Relaxed structures: TiSO5

In TiSO5, every Ti atom was replaced by Sn or Hf. Each began in the structure of TiSO5, and the atoms and the lattice relaxed within its symmetry.

SnSO5 (Pnma), held on the lattice of TiSO5, relaxed in PBE:
{"group": "Pnma", "cell": {"a": 11.209, "b": 5.31, "c": 6.656}, "sites": [["O", "4a", 0, 0, 0], ["O", "4c", 0.1138, 0.75, 0.3102], ["O", "4c", 0.2108, 0.25, 0.0171], ["O", "8d", 0.1171, 0.5159, 0.6193], ["S", "4c", 0.1581, 0.75, 0.5194], ["Sn", "4c", 0.0572, 0.25, 0.829]]}
